Relaxed structures: Hf2SnSSe5

Sheets with different numbers of (001) layers were taken from layered Hf2SnSSe5, stacked as in the bulk. Indices refer to the conventional cell of the ordered crystal (Cm). On the hexagonal axes of the simpler crystal in which S and Se aren't told apart, (001) is of the type {0001}. Each sheet stands free in vacuum, and its atoms and in-plane lattice relaxed.

Hf2SnSSe5 (Cm), relaxed in HSE06+D3 (VASP):
{"group": "Cm", "cell": {"a": 6.515, "b": 11.216, "c": 6.372, "beta": 90.48}, "sites": [["Hf", "4b", 0.3362, 0.3367, 0.0103], ["S", "2a", 0.4976, 0.5, 0.2235], ["Se", "2a", 0.1728, 0.5, 0.7542], ["Se", "4b", 0, 0.3342, 0.2488], ["Se", "4b", 0.1619, 0.1711, 0.757], ["Sn", "2a", 0.3334, 0, 0.9901]]}

Hf2SnSSe5 (Cm), relaxed in rVV10 (our DFT code):
{"group": "Cm", "cell": {"a": 6.695, "b": 11.462, "c": 6.072, "beta": 90.7}, "sites": [["Hf", "4b", 0.3374, 0.3379, 0.0142], ["S", "2a", 0.4906, 0.5, 0.2403], ["Se", "2a", 0.1793, 0.5, 0.7367], ["Se", "4b", 0.0029, 0.3318, 0.2656], ["Se", "4b", 0.1569, 0.1747, 0.7405], ["Sn", "2a", 0.3358, 0, 0.9824]]}

A sheet of Hf2SnSSe5 (Cm), 1 layer, relaxed in HSE06+D3 (VASP):
9
Lattice="6.4913 -0.0184 0 -3.1996 5.6479 0 0 0 16.2198" pbc="T T F"
Se 3.245 1.865 6.527
Se 0.034 3.742 6.527
S 3.277 5.605 6.696
Hf 4.336 3.781 8.051
Hf 1.168 5.633 8.051
Sn 1.098 1.879 8.178
Se 5.374 1.876 9.665
Se 2.219 3.794 9.687
Se -1.001 5.603 9.665

A sheet of Hf2SnSSe5 (Cm), 1 layer, relaxed in rVV10 (our DFT code):
9
Lattice="6.6039 -0.0067 0 -3.2446 5.7518 0 0 0 16.2198" pbc="T T F"
Se 3.299 1.902 6.498
Se 0.04 3.808 6.498
S 3.33 5.695 6.659
Hf 4.456 -0.003 8.007
Hf -2.189 3.882 8.007
Sn 1.133 1.938 8.258
Se 5.425 1.92 9.694
Se 2.289 3.915 9.732
Se -0.987 5.669 9.694

A sheet of Hf2SnSSe5 (Cm), 1 layer, relaxed in r2SCAN+D3(BJ) (our DFT code):
9
Lattice="6.517 -0.0191 0 -3.2129 5.67 0 0 0 16.2198" pbc="T T F"
Se 3.262 1.872 6.524
Se 0.032 3.761 6.524
S 3.291 5.629 6.697
Hf 4.355 3.792 8.052
Hf 1.169 5.655 8.052
Sn 1.102 1.884 8.174
Se 5.394 1.882 9.668
Se 2.225 3.806 9.687
Se -1.005 5.624 9.668

A sheet of Hf2SnSSe5 (Cm), 2 layers, relaxed in HSE06+D3 (VASP):
18
Lattice="6.4884 -0.0186 0 -3.1984 5.6453 0 0 0 22.3367" pbc="T T F"
Se 3.252 1.877 6.379
Se 0.041 3.755 6.379
S 3.285 5.618 6.549
Hf 4.373 -0.002 7.906
Hf -2.146 3.81 7.906
Sn 1.106 1.891 8.026
Se 5.379 1.887 9.517
Se 2.227 3.809 9.535
Se -0.993 5.613 9.517
Se 3.274 1.917 12.795
Se 0.065 3.794 12.795
S 0.017 0.03 12.956
Hf 4.399 0.039 14.311
Hf -2.123 3.853 14.311
Sn 1.129 1.931 14.45
Se 2.231 0.007 15.929
Se -1.088 1.948 15.929
Se 2.251 3.85 15.952

A sheet of Hf2SnSSe5 (Cm), 2 layers, relaxed in rVV10 (our DFT code):
18
Lattice="6.606 -0.0047 0 -3.2439 5.7547 0 0 0 22.3367" pbc="T T F"
Se 3.309 1.914 6.453
Se 0.045 3.823 6.453
S 3.339 5.71 6.617
Hf 4.463 0.006 7.969
Hf -2.183 3.892 7.969
Sn 1.139 1.947 8.203
Se 5.432 1.929 9.655
Se 2.299 3.932 9.68
Se -0.983 5.68 9.655
Se 3.338 1.962 12.66
Se 0.073 3.871 12.66
S 3.361 5.748 12.804
Hf 4.499 0.057 14.162
Hf -2.156 3.949 14.162
Sn 1.173 2.006 14.435
Se 5.461 1.982 15.853
Se 2.33 3.985 15.898
Se -0.951 5.732 15.853

A sheet of Hf2SnSSe5 (Cm), 2 layers, relaxed in r2SCAN+D3(BJ) (our DFT code):
18
Lattice="6.5127 -0.0187 0 -3.2104 5.6665 0 0 0 22.3367" pbc="T T F"
Se 3.271 1.887 6.456
Se 0.04 3.776 6.456
S 3.299 5.642 6.63
Hf 4.387 0 7.99
Hf -2.152 3.824 7.99
Sn 1.109 1.897 8.097
Se 5.4 1.894 9.603
Se 2.235 3.822 9.615
Se -0.998 5.635 9.603
Se 3.291 1.923 12.712
Se 0.062 3.812 12.712
S 0.016 0.028 12.872
Hf 4.413 0.038 14.231
Hf -2.131 3.865 14.231
Sn 1.132 1.936 14.367
Se 2.237 0.006 15.852
Se -1.092 1.952 15.852
Se 2.257 3.86 15.873
